Relaxed structures: H4PbNCl3

In H4PbNCl3, every N atom was replaced by P or As. Each began in the structure of H4PbNCl3, and the atoms and the lattice relaxed within its symmetry.

H4PbNCl3 (R3), relaxed in PBEsol (VASP):
{"group": "R3", "cell": {"a": 7.438, "c": 10.642}, "sites": [["Cl", "9b", 0.015, 0.4246, 0.919], ["H", "3a", 0, 0, 0.0952], ["H", "9b", 0.0006, 0.1339, 0.9664], ["N", "3a", 0, 0, 0.9978], ["Pb", "3a", 0, 0, 0.4342]]}

H4PbNCl3 (R3), relaxed in LDA (Quantum ESPRESSO):
{"group": "R3", "cell": {"a": 7.31, "c": 10.524}, "sites": [["Cl", "9b", 0.0174, 0.4253, 0.9168], ["H", "3a", 0, 0, 0.0987], ["H", "9b", 0.0005, 0.1373, 0.9672], ["N", "3a", 0, 0, 0.9994], ["Pb", "3a", 0, 0, 0.4332]]}

H4PbNCl3 (R3), relaxed in SCAN+rVV10 (VASP):
{"group": "R3", "cell": {"a": 7.447, "c": 10.692}, "sites": [["Cl", "9b", 0.0121, 0.4266, 0.9174], ["H", "3a", 0, 0, 0.0952], ["H", "9b", 0.1327, 0.0024, 0.9682], ["N", "3a", 0, 0, 0.9993], ["Pb", "3a", 0, 0, 0.4321]]}

H4PbPCl3 (R3), unstable to distortion according to a learned potential, relaxed in LDA (Quantum ESPRESSO):
{"group": "R3", "cell": {"a": 7.65, "c": 10.046}, "sites": [["Cl", "9b", 0.0086, 0.4938, 0.9475], ["H", "3a", 0, 0, 0.116], ["H", "9b", 0.0054, 0.1813, 0.9312], ["P", "3a", 0, 0, 0.9744], ["Pb", "3a", 0, 0, 0.4569]]}

H4PbPCl3 (R3), unstable to distortion according to a learned potential, relaxed in r2SCAN (GPAW):
{"group": "R3", "cell": {"a": 7.789, "c": 10.276}, "sites": [["Cl", "9b", 0.1246, 0.7891, 0.3125], ["H", "3a", 0, 0, 0.0895], ["H", "9b", 0.0125, 0.1756, 0.9089], ["P", "3a", 0, 0, 0.9531], ["Pb", "3a", 0, 0, 0.4765]]}

H4PbPCl3 (R3), unstable to distortion according to a learned potential, relaxed in SCAN+rVV10 (VASP):
{"group": "R3", "cell": {"a": 7.634, "c": 10.299}, "sites": [["Cl", "9b", 0.1096, 0.7727, 0.3171], ["H", "3a", 0, 0, 0.0859], ["H", "9b", 0.0111, 0.1774, 0.906], ["P", "3a", 0, 0, 0.9502], ["Pb", "3a", 0, 0, 0.4779]]}

H4PbAsCl3 (R3), unstable to distortion according to a learned potential, relaxed in LDA (Quantum ESPRESSO):
{"group": "R3", "cell": {"a": 7.676, "c": 10.041}, "sites": [["As", "3a", 0, 0, 0.9694], ["Cl", "9b", 0.0068, 0.4947, 0.952], ["H", "3a", 0, 0, 0.12], ["H", "9b", 0.007, 0.194, 0.926], ["Pb", "3a", 0, 0, 0.4597]]}

H4PbAsCl3 (R3), unstable to distortion according to a learned potential, relaxed in r2SCAN (GPAW):
{"group": "R3", "cell": {"a": 7.926, "c": 10.126}, "sites": [["As", "3a", 0, 0, 0.9609], ["Cl", "9b", 0.0014, 0.5189, 0.9676], ["H", "3a", 0, 0, 0.1081], ["H", "9b", 0.0118, 0.1839, 0.914], ["Pb", "3a", 0, 0, 0.4694]]}

H4PbAsCl3 (R3), unstable to distortion according to a learned potential, relaxed in SCAN+rVV10 (VASP):
{"group": "R3", "cell": {"a": 7.809, "c": 10.093}, "sites": [["As", "3a", 0, 0, 0.9602], ["Cl", "9b", 0.0003, 0.5275, 0.9689], ["H", "3a", 0, 0, 0.1078], ["H", "9b", 0.0113, 0.1859, 0.9131], ["Pb", "3a", 0, 0, 0.4692]]}
